Relaxed structures: PdSe

The outermost plane of Se on both faces of a (11-20) film of PdSe was replaced by S or Te. The film has 12 atoms in its cell. They relaxed, at the in-plane lattice that an earlier step gave it.

A (11-20) film of PdSe, about 11 Å thick, relaxed in PBEsol (Quantum ESPRESSO):
12
Lattice="3.4348 0 0 -1.1449 6.1283 0 0 0 21.9245" pbc="T T F"
Se -0.601 4.047 6.434
Pd 1.09 2.3 6.986
Se 2.777 0.979 8.208
Pd 1.165 4.657 8.306
Pd 1.167 2.283 9.733
Se -0.588 4.118 10.096
Se 1.702 1.054 11.829
Pd 2.312 5.347 12.191
Pd 0.02 1.593 13.618
Se 0.488 4.043 13.716
Pd 2.235 5.365 14.939
Se 1.689 0.983 15.491

A (11-20) film of PdSe, about 11 Å thick, with S for the outermost Se, relaxed in PBEsol (Quantum ESPRESSO):
12
Lattice="3.4348 0 0 -1.1449 6.1283 0 0 0 22.044" pbc="T T F"
S -0.625 3.963 6.626
Pd 1.066 2.329 7.074
Se 2.761 0.983 8.255
Pd 1.184 4.656 8.346
Pd 1.189 2.303 9.809
Se -0.563 4.152 10.142
Se 1.727 1.088 11.902
Pd 2.334 5.367 12.235
Pd 0.039 1.591 13.698
Se 0.472 4.047 13.789
Pd 2.21 5.393 14.97
S 1.665 0.899 15.418

A (11-20) film of PdSe, about 11 Å thick, with Te for the outermost Se, relaxed in PBEsol (Quantum ESPRESSO):
12
Lattice="3.4348 0 0 -1.1449 6.1283 0 0 0 22.044" pbc="T T F"
Te -0.58 4.166 6.292
Pd 1.112 2.258 6.99
Se 2.788 0.976 8.299
Pd 1.158 4.663 8.382
Pd 1.143 2.256 9.768
Se -0.61 4.066 10.178
Se 1.68 1.002 11.866
Pd 2.288 5.32 12.276
Pd 0.013 1.599 13.662
Se 0.498 4.04 13.745
Pd 2.257 5.322 15.054
Te 1.71 1.101 15.752
